Relaxed structures: CdBr2

One point defect at a time was put into a sheet of CdBr2: Br vacancy; Cd vacancy. The perfect cell has 36 atoms. Its lattice was held, and the atoms relaxed.

A neutral Br vacancy in a sheet of CdBr2, 36-atom cell, spin-polarized, relaxed in PBE (GPAW):
35
Lattice="0 14.0564 0 -12.1732 -7.0282 0 0 0 16.0849" pbc="T T F"
Br -8.068 -4.658 6.358
Br -0.047 2.37 6.358
Br -10.144 5.802 6.358
Br -6.084 -1.162 6.522
Br -2.054 -1.186 6.483
Br -10.144 -1.142 6.483
Br -8.108 2.336 6.522
Br -4.067 2.34 6.522
Br -6.062 5.842 6.483
Br -2.031 5.866 6.522
Br -4.048 9.368 6.522
Br -0.007 9.364 6.522
Cd -12.11 -6.992 7.912
Cd -10.144 -3.587 7.912
Cd -8.178 7.064 7.912
Cd -6.08 -3.51 8.053
Cd -12.168 -0.024 8.091
Cd -8.121 -0.024 8.091
Cd -4.034 0.007 8.091
Cd -10.144 3.506 8.053
Cd -6.104 3.531 8.091
Cd -2.036 3.518 8.053
Cd -4.081 7.035 8.091
Cd -2.011 10.559 8.091
Br -12.131 -2.43 9.596
Br -8.157 -2.43 9.596
Br -4.046 -2.336 9.649
Br -10.144 1.158 9.649
Br -6.087 1.171 9.65
Br -1.932 1.179 9.596
Br -4.069 4.692 9.649
Br -12.119 4.765 9.596
Br -8.17 4.765 9.596
Br -6.183 8.207 9.596
Br -2.029 8.2 9.65

A neutral Cd vacancy in a sheet of CdBr2, 36-atom cell, spin-polarized, relaxed in PBE (GPAW):
35
Lattice="0 14.0564 0 -12.1732 -7.0282 0 0 0 16.0849" pbc="T T F"
Br -2.129 -1.229 6.426
Br 0 2.459 6.426
Br -10.044 5.799 6.426
Br -8.085 -4.668 6.468
Br -10.131 -1.183 6.478
Br -6.083 -1.155 6.478
Br -8.132 2.337 6.478
Br -4.089 2.361 6.468
Br -2.042 5.846 6.478
Br -6.09 5.874 6.478
Br 0 9.335 6.468
Br -4.042 9.365 6.478
Cd -10.179 -3.574 8.042
Cd -6.087 -3.514 8.042
Cd -8.115 0 8.042
Cd -3.989 0 8.042
Cd -6.087 3.514 8.042
Cd -1.994 3.454 8.042
Cd -10.179 3.574 8.042
Cd -8.184 7.028 8.042
Cd -4.058 7.028 8.042
Cd 0 7.028 8.042
Cd -1.994 10.602 8.042
Br -4.089 -2.361 9.617
Br -8.132 -2.337 9.607
Br -10.131 1.183 9.607
Br -6.083 1.155 9.607
Br -8.085 4.668 9.617
Br -4.042 4.691 9.607
Br 0 4.721 9.617
Br -6.09 8.183 9.607
Br -2.042 8.211 9.607
Br -10.044 -5.799 9.659
Br -2.129 1.229 9.659
Br 0 11.598 9.659
